NbTa2Mo3 (Amm2)

NbTa2Mo3 was derived from NbW2Mo3 (Amm2; itself made from W by substitution) by replacing W by Ta.

Structure relaxed by r2SCAN in a DFT program. Relaxed separately: the hybrid HSE06.

Computing times, on virtual CPUs of a shared AMD EPYC server
Method | k-points | One run
r2SCAN | 13×9×9 | 2.3 min on 1 CPU
r2SCAN+SOC | 13×9×9 | 2.3 min on 2 CPUs
HSE06 | 11×7×7 | 56 s on 8 CPUs
HISS | 11×7×7 | 58 s on 8 CPUs
One run is the wall time to compute the 6-atom cell from scratch, at fixed geometry with those k-points, plus any analysis of its bands, orbitals and charges, which differs between methods.

The plasma energy is the unscreened one, from the bands' slopes on the Fermi surface, which was sampled on a fine grid of its own, and not on the k-mesh. It is not the plasmon's energy, which is shifted by transitions between bands. Among metals that have been measured, Drude fits to optical data mostly come within 10% of such values for simple and noble metals. They are up to about 40% lower for transition metals and their compounds, and lower still for strongly correlated ones. The mean over directions is a root mean square. Spin-orbit coupling can matter with Ta: in tests on metals with 5d elements, it lowered the plasma energy by 5% typically and 17% at most. The resistivity is only the part that phonons cause in a perfect, ordered crystal, by the Boltzmann equation with harmonic phonons and no thermal expansion. In tests, half of 74 compounds measured 1.1 to 2 times r2SCAN's value, or 1.2 to 2.1 times PBEsol's, in part from their defects. A quarter measured more, carbides often several times as much, and a few about a third less than was computed. Spin-orbit coupling is left out, and can matter with Ta: in tests with Ta, W, Re, Ir and Pt, leaving it out put the resistivity 4 to 36% low. The mean over directions is the inverse of the mean conductivity, and is near a polycrystal's value. HSE06 tends to make a metal's bands too wide and its moments too large, so a GGA is often nearer to measurement.

The crystal is orthorhombic (Amm2). Its primitive cell in extended XYZ format, in Å:
6
Lattice="3.2136 0 0 0 2.3022 6.7665 0 -2.3022 6.7665" pbc="T T T"
Nb 0 0 8.967
Mo 0 0 0.001
Mo 1.607 0 6.727
Mo 0 0 4.563
Ta 1.607 0 2.257
Ta 1.607 0 11.318

Method | Formation energy (eV/atom) | Volume per atom (Å³) | Resistivity from phonons at 300 K (mean over directions), in μΩ cm | Drude plasma energy (mean over directions), in eV
r2SCAN | −0.110 | 16.69 | 6.90 | 7.23
HSE06 | −0.116 | 16.54 | n/a | n/a

It has no band gap in r2SCAN, and the states at the Fermi level are mainly Mo d and Ta d. It has none in HSE06 or HISS either.

At 0 K, r2SCAN finds no imaginary vibration in a supercell of 216 atoms.